Relaxed structures: Bi2SeO5

One point defect at a time was put into Bi2SeO5: O vacancy (site 1 of 6); O vacancy (site 5 of 6); Bi vacancy (site 2 of 3). The perfect cell has 32 atoms. Its lattice was held, and the atoms relaxed.

A neutral O vacancy (site 1 of 6) in Bi2SeO5 (Aem2), 32-atom cell, relaxed in r2SCAN+D3(BJ):
31
Lattice="0 0 -5.4803 0 -8.1355 2.7401 -11.3579 0 0" pbc="T T T"
O -3.068 -0.862 -4.892
O -0.977 -2.453 -4.446
O -5.548 -2.575 -4.215
O -3.404 -4.177 -3.311
Se -9.702 -1.7 -3.025
Se -9.787 -6.698 -2.794
Bi -4.42 -6.608 -2.807
Bi -1.419 -4.064 -2.757
Bi -4.423 -1.269 -2.747
Bi -7.087 -3.858 -2.542
O -8.024 -1.593 -2.481
O -8.318 -7.256 -2.156
O -10.489 -2.529 -1.68
O -10.479 -5.778 -1.519
O -5.833 -5.411 -1.523
O -5.719 -2.619 -1.42
O -2.295 -2.459 -1.287
O -5.698 -8.06 -1.229
O -2.263 -5.575 -1.168
O -8.006 -4.127 -0.545
Se -1.589 -6.733 -0.087
Bi -6.966 -6.623 -0.093
Se -1.621 -1.38 -0.119
Bi -10.017 -4.055 -0.045
Bi -6.868 -1.287 0.003
Bi -4.345 -4.004 0.144
O -3.045 -7.236 0.635
O -0.873 -5.755 1.106
O -5.589 -5.447 1.176
O -5.682 -8.086 1.521
O -9.153 -5.491 1.655

A neutral O vacancy (site 1 of 6) in Bi2SeO5 (Aem2), 32-atom cell, relaxed in rVV10:
31
Lattice="0 0 -5.5693 0 -8.2713 2.7846 -11.4115 0 0" pbc="T T T"
O -2.947 -0.754 -4.879
O -0.891 -2.504 -4.501
O -5.587 -2.61 -4.294
O -3.435 -4.26 -3.379
Se -9.804 -1.728 -3.04
Se -9.906 -6.821 -2.87
Bi -4.414 -6.709 -2.873
Bi -1.432 -4.129 -2.781
Bi -4.416 -1.276 -2.826
Bi -7.097 -3.921 -2.641
O -8.094 -1.609 -2.483
O -8.517 -7.52 -2.112
O -10.631 -2.573 -1.663
O -10.64 -5.828 -1.611
O -5.831 -5.48 -1.565
O -5.716 -2.659 -1.454
O -5.7 -8.168 -1.303
O -2.354 -5.679 -1.156
O -2.385 -2.509 -1.237
O -8.031 -4.226 -0.574
Se -1.535 -6.834 -0.093
Bi -7.023 -6.724 -0.11
Se -1.566 -1.404 -0.114
Bi -10.068 -4.134 -0.028
Bi -6.922 -1.299 -0.038
Bi -4.378 -4.072 0.082
O -2.928 -7.453 0.731
O -0.789 -5.797 1.103
O -5.662 -5.517 1.194
O -5.724 -8.206 1.488
O -9.096 -5.635 1.687

A neutral O vacancy (site 5 of 6) in Bi2SeO5 (Aem2), 32-atom cell, relaxed in r2SCAN+D3(BJ):
31
Lattice="0 0 -5.4803 0 -8.1355 2.7401 -11.3579 0 0" pbc="T T T"
O -3.099 -0.903 -4.931
O -5.522 -2.685 -4.32
O -0.888 -2.251 -4.301
O -5.636 -0.04 -3.963
O -9.06 -2.498 -3.792
O -3.36 -3.931 -3.378
Bi -4.359 -1.461 -2.863
Bi -4.468 -6.836 -2.786
Bi -1.363 -4.074 -2.785
Se -9.605 -6.704 -2.68
Se -9.812 -1.382 -2.731
Bi -7.06 -4.089 -2.642
O -8.405 -0.79 -1.965
O -10.443 -5.569 -1.614
O -5.884 -5.565 -1.606
O -5.792 -2.649 -1.571
O -10.529 -2.386 -1.56
O -2.262 -5.726 -1.434
O -5.771 0.001 -1.235
O -2.231 -2.67 -1.102
O -7.975 -3.882 -0.613
Se -1.587 -6.708 -0.181
Bi -6.97 -1.533 -0.115
Se -1.603 -1.411 -0.104
Bi -6.902 -6.823 -0.027
Bi -9.938 -4.112 0.039
Bi -4.283 -4.125 0.136
O -3.045 -7.189 0.531
O -0.975 -5.532 0.885
O -5.576 -5.529 1.159
O -8.884 -5.622 1.573

A neutral O vacancy (site 5 of 6) in Bi2SeO5 (Aem2), 32-atom cell, relaxed in rVV10:
31
Lattice="0 0 -5.5693 0 -8.2713 2.7846 -11.4115 0 0" pbc="T T T"
O -2.983 -0.813 -4.913
O -5.607 -2.731 -4.376
O -0.817 -2.408 -4.431
O -5.685 -0.031 -4.099
O -9.032 -2.502 -3.855
O -3.414 -4.052 -3.454
Bi -4.45 -6.929 -2.872
Bi -4.378 -1.456 -2.908
Bi -1.404 -4.155 -2.82
Bi -7.075 -4.149 -2.752
Se -9.916 -1.404 -2.8
Se -9.681 -6.828 -2.72
O -8.57 -0.701 -1.945
O -10.568 -5.682 -1.633
O -5.867 -5.628 -1.632
O -5.782 -2.706 -1.583
O -10.66 -2.469 -1.635
O -2.395 -5.774 -1.296
O -5.765 -0.014 -1.328
O -2.348 -2.638 -1.152
O -8.007 -3.939 -0.644
Se -1.537 -6.832 -0.153
Bi -6.962 -6.924 -0.07
Bi -7.019 -1.543 -0.129
Se -1.554 -1.44 -0.112
Bi -9.994 -4.179 0.034
Bi -4.344 -4.168 0.048
O -2.901 -7.492 0.677
O -0.869 -5.678 0.976
O -5.623 -5.62 1.156
O -8.899 -5.708 1.63

A neutral Bi vacancy (site 2 of 3) in Bi2SeO5 (Aem2), 32-atom cell, spin-polarized, relaxed in r2SCAN+D3(BJ):
31
Lattice="0 0 -5.4803 0 -8.1355 2.7401 -11.3579 0 0" pbc="T T T"
O -2.948 -0.654 -4.764
O -1.261 -2.664 -4.447
O -5.614 -2.643 -4.317
O -3.265 -3.572 -3.814
O -9.143 -2.687 -3.818
Bi -4.216 -1.496 -2.939
Bi -4.28 -6.807 -2.835
Se -9.694 -6.743 -2.836
Se -9.655 -1.423 -2.783
Bi -7.073 -4.07 -2.559
O -8.074 -0.93 -2.298
O -8.152 -7.217 -2.225
O -10.358 -5.866 -1.568
O -5.646 -5.371 -1.474
O -5.647 -2.763 -1.465
O -10.255 -2.189 -1.412
O -5.607 -8.074 -1.325
O -2.972 -2.589 -1.025
O -2.974 -5.433 -0.786
O -8.032 -4.131 -0.637
Bi -6.841 -6.782 -0.057
Se -1.774 -6.581 -0.129
Bi -4.453 -4.021 -0.05
Se -1.825 -1.632 -0.144
Bi -6.912 -1.259 -0.053
Bi -10.042 -4.133 -0.025
O -2.836 -7.574 0.782
O -0.854 -5.813 0.989
O -5.429 -5.456 1.18
O -5.632 -8.11 1.484
O -9.078 -5.567 1.55

A neutral Bi vacancy (site 2 of 3) in Bi2SeO5 (Aem2), 32-atom cell, spin-polarized, relaxed in rVV10:
31
Lattice="0 0 -5.5693 0 -8.2713 2.7846 -11.4115 0 0" pbc="T T T"
O -2.854 -0.604 -4.788
O -1.158 -2.699 -4.56
O -5.68 -2.701 -4.354
O -3.219 -3.572 -3.892
O -9.105 -2.683 -3.909
Bi -4.221 -1.505 -2.97
Se -9.816 -6.868 -2.874
Bi -4.312 -6.922 -2.866
Se -9.795 -1.469 -2.836
Bi -7.088 -4.138 -2.688
O -8.278 -0.836 -2.22
O -8.336 -7.487 -2.148
O -10.535 -5.978 -1.592
O -5.669 -5.482 -1.529
O -5.65 -2.8 -1.495
O -10.443 -2.333 -1.491
O -5.645 -8.213 -1.372
O -2.93 -2.552 -1.066
O -2.952 -5.555 -0.829
O -8.065 -4.284 -0.676
Se -1.751 -1.597 -0.157
Bi -6.933 -6.864 -0.086
Se -1.71 -6.711 -0.135
Bi -6.976 -1.285 -0.068
Bi -10.098 -4.223 -0.028
Bi -4.443 -4.078 -0.039
O -2.751 -7.727 0.835
O -0.754 -5.902 0.985
O -5.504 -5.516 1.217
O -5.679 -8.236 1.473
O -9.042 -5.671 1.644
